Relaxed structures: Hf2AuAl3

The amount of Zr in Hf2AuAl3 was varied, by putting it in place of one Hf atom in cells of 24 and 12 atoms. In each cell the atoms and the lattice relaxed.

Zr substituting for Hf in Hf2AuAl3 (R-3m), 12.5% Zr, relaxed in LDA (GPAW):
{"group": "R3m", "cell": {"a": 10.486, "c": 12.622}, "sites": [["Al", "9b", 0.0833, 0.1665, 0.1665], ["Al", "9b", 0.1668, 0.0834, 0.8332], ["Al", "18c", 0.0832, 0.4164, 0.1668], ["Au", "3a", 0, 0, 0.9998], ["Au", "9b", 0.0012, 0.5006, 0], ["Hf", "3a", 0, 0, 0.377], ["Hf", "9b", 0, 0.5, 0.6226], ["Hf", "9b", 0.1668, 0.3335, 0.7109], ["Zr", "3a", 0, 0, 0.6227]]}

Zr substituting for Hf in Hf2AuAl3 (R-3m), 25% Zr, relaxed in LDA (GPAW):
12
Lattice="0 0 5.248 2.6591 -3.6858 -2.624 5.0519 7.3807 0" pbc="T T T"
Al 3.919 -1.843 -1.312
Al 2.589 0 0
Hf 3.861 2.785 0
Hf 6.379 4.602 0
Au 5.051 7.38 0
Al 3.919 -1.843 1.312
Al 3.792 5.537 1.313
Hf 1.326 -0.911 2.624
Zr 3.858 0.915 2.624
Au 2.526 3.691 2.624
Al 5.121 3.695 2.624
Al 3.792 5.537 3.935
